Crystal record: Ni4CuAgTe8 (F-43m)

Ni4CuAgTe8 was built from Cr2AgTe4 (Fd-3m) by replacing Cr by Ni, then replacing 50% of the Ag by Cu in an ordered pattern.

PBEsol: plane-wave DFT (Quantum ESPRESSO), gave the structure
MACE-MPA-0: machine-learned potential, relaxed for itself

Computing times, on virtual CPUs of a shared server
Method | k-points | One run
PBEsol (Quantum ESPRESSO) | 5×5×5 | 3.9 min on 8 CPUs
LAK (VASP) | 5×5×5 | not given
MACE-MPA-0 | n/a | under 1 s on 1 CPU
One run is the wall time to compute the 14-atom cell from scratch, at fixed geometry with those k-points, plus any analysis of its bands, orbitals and charges, which differs between methods.

The density of states is a broadened average over interpolated bands, and can be 20% or more from the value at the Fermi level itself. The properties listed below are for a state with no moment on Ni. The k-mesh alone can make changes of about 3% in the density of states, so its trend here is hardly resolved.

Method | Formation energy (eV/atom) | Volume per atom (Å³) | Bulk modulus (GPa) | Density of states within 0.4 eV of E_F (states/eV per atom)
PBEsol | −0.118 | 22.89 | n/a | 0.63
MACE-MPA-0 | −0.177 | 23.73 | 60 | n/a

It has no band gap in PBEsol, and the states at the Fermi level are mainly Te p and Ni d. In VASP, PBEsol gives a formation energy of −0.167 eV/atom.

At 0 K, MACE-MPA-0 finds no imaginary vibration at the zone centre. Its PBEsol energy of mixing from Ni2AgTe4 and Ni2CuTe4 in the Fd-3m structure is +6 meV/atom.

The crystal is cubic (F-43m). Its primitive cell in POSCAR format:
Ni4CuAgTe8
1.0
-3.8407 -3.8407 5.4316
-3.8407 3.8407 5.4316
-7.6814 0 0
Ni Cu Ag Te
4 1 1 8
Direct
0.6243 0.6243 0.6243
0.1272 0.6243 0.6243
0.6243 0.6243 0.1272
0.6243 0.1272 0.6243
0.25 0.25 0.25
0 0 0
0.8411 0.3863 0.3863
0.8591 0.8591 0.8591
0.3863 0.3863 0.8411
0.3863 0.8411 0.3863
0.8591 0.8591 0.4226
0.8591 0.4226 0.8591
0.4226 0.8591 0.8591
0.3863 0.3863 0.3863